Computed properties of TiV2NbO8 (Cmmm)

The starting structure is that of VO2 (P4_2/mnm), with 1/4 of the V replaced by Ti and 1/4 of the V replaced by Nb in one ordered arrangement.

The geometry is from PBEsol (VASP, 520 eV cutoff) under symmetry constraints. Values from the machine-learned potential PET-OMat-S follow a separate relaxation.

Computing times, on virtual CPUs of a shared server
Method | k-points | One run
PBEsol (VASP) | 7×7×6 | 2.7 min on 8 CPUs
PET-OMat-S | n/a | under 1 s on 1 CPU
One run is the wall time to compute the 12-atom cell from scratch, at fixed geometry with those k-points, plus any analysis of its bands, orbitals and charges, which differs between methods.

A machine-learned potential finds that this structure, once disturbed, distorts and gains at least 13 meV per atom. The density of states is a broadened average over interpolated bands, and can be 20% or more from the value at the Fermi level itself. PBEsol often misses the gap of magnetic compounds like this one. The spins were started parallel, and another order may lie lower.

Method | Formation energy (eV/atom) | Spin moment per atom (μB) | Volume per atom (Å³) | Density of states within 0.4 eV of E_F (states/eV per atom)
PBEsol | −2.697 | 0.25 | 10.41 | 0.45
PET-OMat-S | n/a | n/a | 11.07 | n/a

It has no band gap in PBEsol, and the states at the Fermi level are mainly V d.

At 0 K, PET-OMat-S finds it unstable against strain.

data_TiV2NbO8
_symmetry_space_group_name_H-M 'Cmmm'
_symmetry_Int_Tables_number 65
_cell_length_a 6.514
_cell_length_b 6.535
_cell_length_c 5.868
_cell_angle_alpha 90
_cell_angle_beta 90
_cell_angle_gamma 90
loop_
_atom_site_label
_atom_site_fract_x
_atom_site_fract_y
_atom_site_fract_z
O1 0 0.3005 0.2476
O2 0.1991 0 0
O3 0.1911 0 0.5
Ti1 0 0.5 0
V1 0 0 0.2387
Nb1 0 0.5 0.5